Monoclinic Pb5Ge4Si7 from first principles

This crystal was derived from Sn5Ge4Si7 (Pm; itself made from Si by substitution) by replacing Sn by Pb.

Structure relaxed by r2SCAN in the program VASP. Relaxed separately: the machine-learned potential PET-MAD-S 1.6.

Computing times, on virtual CPUs of a shared Intel Xeon server
Method | k-points | One run
r2SCAN (VASP) | 5×8×3 | not given
r2SCAN (GPAW) | 5×8×3 | 12 min on 8 CPUs
HSE06 (VASP) | 3×5×2 | not given
PET-MAD-S 1.6 | n/a | under 1 s on 1 CPU
One run is the wall time to compute the 16-atom cell from scratch, at fixed geometry with those k-points, plus any analysis of its bands, orbitals and charges, which differs between methods.

An atom moved by 1.2 Å as the cell relaxed, so its bonds may not be those that it was built with. The density of states is a broadened average over interpolated bands, and can be 20% or more from the value at the Fermi level itself.

The crystal is monoclinic (Pm). Its primitive cell in POSCAR format:
Pb5Ge4Si7
1.0
7.0624 0 0.2273
0 4.0047 0
0.4454 0 14.6916
Si Ge Pb
7 4 5
Direct
0.3683 0.5 0.0475
0.359 0.5 0.2094
0.1361 0 0.4697
0.2855 0.5 0.525
0.1734 0.5 0.6831
0.8664 0 0.0331
0.6154 0.5 0.4622
0.2087 0 0.9895
0.6281 0.5 0.2954
0.7878 0 0.5066
0.7026 0.5 0.9879
0.1844 0 0.2906
0.3158 0 0.7976
0.823 0 0.2132
0.6537 0.5 0.8044
0.8918 0 0.6849

Property | r2SCAN | PET-MAD-S 1.6
Formation energy (eV/atom) | 0.275 | 0.284
Volume per atom (Å³) | 25.94 | 26.34
Bulk modulus (GPa) | n/a | 55
Density of states within 0.4 eV of E_F (states/eV per atom) | 0.20 | n/a

It has no band gap in r2SCAN.

At 0 K, PET-MAD-S 1.6 finds no imaginary vibration in a supercell of 32 atoms. In r2SCAN it is unstable against its elements.